Relaxed structures: Rb4Te3Se

Biaxial strain was applied to Rb4Te3Se in the (001) plane. Positive strain is tensile. Indices refer to the conventional cell of the ordered crystal (Pm). The atoms and the rest of the lattice relaxed, so that the only stress is the imposed one.

Rb4Te3Se (Pm), relaxed in HSE06 (VASP):
{"group": "Pm", "cell": {"a": 5.963, "b": 4.823, "c": 11.055, "beta": 90.87}, "sites": [["Rb", "1a", 0.1827, 0, 0.1428], ["Rb", "1a", 0.3163, 0, 0.6228], ["Rb", "1a", 0.695, 0, 0.3646], ["Rb", "1a", 0.829, 0, 0.864], ["Se", "1b", 0.1136, 0.5, 0.4092], ["Te", "1b", 0.3614, 0.5, 0.8981], ["Te", "1b", 0.6476, 0.5, 0.1014], ["Te", "1b", 0.8544, 0.5, 0.597]]}

Rb4Te3Se (Pm), -3% biaxial strain in the (001) plane, relaxed in HSE06 (VASP):
{"group": "Pm", "cell": {"a": 5.788, "b": 4.679, "c": 11.298, "beta": 90.78}, "sites": [["Rb", "1a", 0.1682, 0, 0.1438], ["Rb", "1a", 0.3298, 0, 0.6252], ["Rb", "1a", 0.6761, 0, 0.3649], ["Rb", "1a", 0.8408, 0, 0.8631], ["Se", "1b", 0.1185, 0.5, 0.4087], ["Te", "1b", 0.3621, 0.5, 0.8983], ["Te", "1b", 0.6448, 0.5, 0.1008], ["Te", "1b", 0.8595, 0.5, 0.5953]]}

Rb4Te3Se (Pm), -3% biaxial strain in the (001) plane, relaxed in PBEsol (VASP):
{"group": "Pm", "cell": {"a": 5.549, "b": 4.633, "c": 10.983, "beta": 90.61}, "sites": [["Rb", "1a", 0.1669, 0, 0.1447], ["Rb", "1a", 0.332, 0, 0.6257], ["Rb", "1a", 0.6681, 0, 0.3657], ["Rb", "1a", 0.8442, 0, 0.8641], ["Se", "1b", 0.1229, 0.5, 0.4039], ["Te", "1b", 0.3596, 0.5, 0.8913], ["Te", "1b", 0.6508, 0.5, 0.1037], ["Te", "1b", 0.8554, 0.5, 0.6009]]}

Rb4Te3Se (Pm), -3% biaxial strain in the (001) plane, relaxed in r2SCAN (VASP):
{"group": "Pm", "cell": {"a": 5.691, "b": 4.673, "c": 11.238, "beta": 90.58}, "sites": [["Rb", "1a", 0.1632, 0, 0.1457], ["Rb", "1a", 0.3349, 0, 0.626], ["Rb", "1a", 0.6671, 0, 0.365], ["Rb", "1a", 0.8451, 0, 0.8635], ["Se", "1b", 0.1228, 0.5, 0.4053], ["Te", "1b", 0.3612, 0.5, 0.8955], ["Te", "1b", 0.6455, 0.5, 0.1025], ["Te", "1b", 0.8603, 0.5, 0.5965]]}

Rb4Te3Se (Pm), -1.5% biaxial strain in the (001) plane, relaxed in HSE06 (VASP):
{"group": "Pm", "cell": {"a": 5.878, "b": 4.752, "c": 11.177, "beta": 90.83}, "sites": [["Rb", "1a", 0.1753, 0, 0.1432], ["Rb", "1a", 0.323, 0, 0.6239], ["Rb", "1a", 0.6855, 0, 0.3647], ["Rb", "1a", 0.8352, 0, 0.8635], ["Se", "1b", 0.1158, 0.5, 0.409], ["Te", "1b", 0.362, 0.5, 0.8982], ["Te", "1b", 0.6465, 0.5, 0.1011], ["Te", "1b", 0.8566, 0.5, 0.5962]]}

Rb4Te3Se (Pm), -1.5% biaxial strain in the (001) plane, relaxed in PBEsol (VASP):
{"group": "Pm", "cell": {"a": 5.635, "b": 4.704, "c": 10.864, "beta": 90.65}, "sites": [["Rb", "1a", 0.1735, 0, 0.1441], ["Rb", "1a", 0.325, 0, 0.6243], ["Rb", "1a", 0.6756, 0, 0.3658], ["Rb", "1a", 0.8408, 0, 0.8647], ["Se", "1b", 0.1189, 0.5, 0.4038], ["Te", "1b", 0.361, 0.5, 0.8911], ["Te", "1b", 0.6536, 0.5, 0.1044], ["Te", "1b", 0.8516, 0.5, 0.6017]]}

Rb4Te3Se (Pm), -1.5% biaxial strain in the (001) plane, relaxed in r2SCAN (VASP):
{"group": "Pm", "cell": {"a": 5.78, "b": 4.746, "c": 11.119, "beta": 90.61}, "sites": [["Rb", "1a", 0.1694, 0, 0.1451], ["Rb", "1a", 0.3283, 0, 0.6247], ["Rb", "1a", 0.6754, 0, 0.365], ["Rb", "1a", 0.8406, 0, 0.864], ["Se", "1b", 0.1204, 0.5, 0.4055], ["Te", "1b", 0.3612, 0.5, 0.8954], ["Te", "1b", 0.6473, 0.5, 0.103], ["Te", "1b", 0.8574, 0.5, 0.5973]]}

Rb4Te3Se (Pm), +1.5% biaxial strain in the (001) plane, relaxed in HSE06 (VASP):
{"group": "Pm", "cell": {"a": 6.057, "b": 4.896, "c": 10.936, "beta": 90.87}, "sites": [["Rb", "1a", 0.1911, 0, 0.1422], ["Rb", "1a", 0.3092, 0, 0.6219], ["Rb", "1a", 0.7053, 0, 0.3645], ["Rb", "1a", 0.8214, 0, 0.8643], ["Se", "1b", 0.1115, 0.5, 0.4095], ["Te", "1b", 0.3609, 0.5, 0.8982], ["Te", "1b", 0.6483, 0.5, 0.1017], ["Te", "1b", 0.8524, 0.5, 0.5977]]}

Rb4Te3Se (Pm), +1.5% biaxial strain in the (001) plane, relaxed in PBEsol (VASP):
{"group": "Pm", "cell": {"a": 5.806, "b": 4.848, "c": 10.625, "beta": 90.77}, "sites": [["Rb", "1a", 0.1882, 0, 0.1429], ["Rb", "1a", 0.3109, 0, 0.6219], ["Rb", "1a", 0.6922, 0, 0.366], ["Rb", "1a", 0.8312, 0, 0.8658], ["Se", "1b", 0.1101, 0.5, 0.4033], ["Te", "1b", 0.3641, 0.5, 0.8908], ["Te", "1b", 0.659, 0.5, 0.1059], ["Te", "1b", 0.8443, 0.5, 0.6034]]}

Rb4Te3Se (Pm), +1.5% biaxial strain in the (001) plane, relaxed in r2SCAN (VASP):
{"group": "Pm", "cell": {"a": 5.956, "b": 4.89, "c": 10.88, "beta": 90.71}, "sites": [["Rb", "1a", 0.1831, 0, 0.1441], ["Rb", "1a", 0.3155, 0, 0.6225], ["Rb", "1a", 0.6938, 0, 0.3649], ["Rb", "1a", 0.8291, 0, 0.865], ["Se", "1b", 0.1157, 0.5, 0.4057], ["Te", "1b", 0.3602, 0.5, 0.8952], ["Te", "1b", 0.6496, 0.5, 0.1038], ["Te", "1b", 0.853, 0.5, 0.5988]]}

Rb4Te3Se (Pm), +3% biaxial strain in the (001) plane, relaxed in HSE06 (VASP):
{"group": "Pm", "cell": {"a": 6.146, "b": 4.969, "c": 10.817, "beta": 90.87}, "sites": [["Rb", "1a", 0.1994, 0, 0.1416], ["Rb", "1a", 0.3023, 0, 0.6212], ["Rb", "1a", 0.7149, 0, 0.3644], ["Rb", "1a", 0.8136, 0, 0.8647], ["Se", "1b", 0.1099, 0.5, 0.4097], ["Te", "1b", 0.3605, 0.5, 0.8982], ["Te", "1b", 0.6484, 0.5, 0.1019], ["Te", "1b", 0.851, 0.5, 0.5984]]}

Rb4Te3Se (Pm), +3% biaxial strain in the (001) plane, relaxed in PBEsol (VASP):
{"group": "Pm", "cell": {"a": 5.892, "b": 4.919, "c": 10.505, "beta": 90.75}, "sites": [["Rb", "1a", 0.1963, 0, 0.1423], ["Rb", "1a", 0.3032, 0, 0.6208], ["Rb", "1a", 0.7004, 0, 0.3661], ["Rb", "1a", 0.8257, 0, 0.8663], ["Se", "1b", 0.1052, 0.5, 0.4028], ["Te", "1b", 0.3672, 0.5, 0.8908], ["Te", "1b", 0.6621, 0.5, 0.1068], ["Te", "1b", 0.8399, 0.5, 0.6041]]}

Rb4Te3Se (Pm), +3% biaxial strain in the (001) plane, relaxed in r2SCAN (VASP):
{"group": "Pm", "cell": {"a": 6.044, "b": 4.962, "c": 10.764, "beta": 90.73}, "sites": [["Rb", "1a", 0.1905, 0, 0.1436], ["Rb", "1a", 0.3091, 0, 0.6216], ["Rb", "1a", 0.7034, 0, 0.3648], ["Rb", "1a", 0.8222, 0, 0.8654], ["Se", "1b", 0.1137, 0.5, 0.4058], ["Te", "1b", 0.3597, 0.5, 0.8952], ["Te", "1b", 0.6501, 0.5, 0.1041], ["Te", "1b", 0.8514, 0.5, 0.5995]]}

Rb4Te3Se (Pm), +3% biaxial strain in the (001) plane, other dimensions held, relaxed in HSE06 (VASP):
{"group": "Pm", "cell": {"a": 6.146, "b": 4.969, "c": 11.054, "beta": 90.89}, "sites": [["Rb", "1a", 0.1996, 0, 0.1393], ["Rb", "1a", 0.3015, 0, 0.6206], ["Rb", "1a", 0.7155, 0, 0.3649], ["Rb", "1a", 0.8137, 0, 0.8644], ["Se", "1b", 0.1082, 0.5, 0.4123], ["Te", "1b", 0.3629, 0.5, 0.9001], ["Te", "1b", 0.6481, 0.5, 0.1009], ["Te", "1b", 0.8505, 0.5, 0.5975]]}

Rb4Te3Se (Pm), +3% biaxial strain in the (001) plane, other dimensions held, relaxed in PBEsol (VASP):
{"group": "Pm", "cell": {"a": 5.892, "b": 4.919, "c": 10.744, "beta": 90.75}, "sites": [["Rb", "1a", 0.1939, 0, 0.1408], ["Rb", "1a", 0.3057, 0, 0.6212], ["Rb", "1a", 0.7011, 0, 0.3662], ["Rb", "1a", 0.8254, 0, 0.8656], ["Se", "1b", 0.1068, 0.5, 0.4058], ["Te", "1b", 0.3658, 0.5, 0.8924], ["Te", "1b", 0.6579, 0.5, 0.1049], ["Te", "1b", 0.8434, 0.5, 0.6031]]}

Rb4Te3Se (Pm), +3% biaxial strain in the (001) plane, other dimensions held, relaxed in r2SCAN (VASP):
{"group": "Pm", "cell": {"a": 6.044, "b": 4.962, "c": 10.998, "beta": 90.7}, "sites": [["Rb", "1a", 0.1898, 0, 0.1421], ["Rb", "1a", 0.3092, 0, 0.6213], ["Rb", "1a", 0.7036, 0, 0.3651], ["Rb", "1a", 0.8226, 0, 0.8652], ["Se", "1b", 0.1123, 0.5, 0.4079], ["Te", "1b", 0.3618, 0.5, 0.897], ["Te", "1b", 0.6489, 0.5, 0.103], ["Te", "1b", 0.8518, 0.5, 0.5984]]}
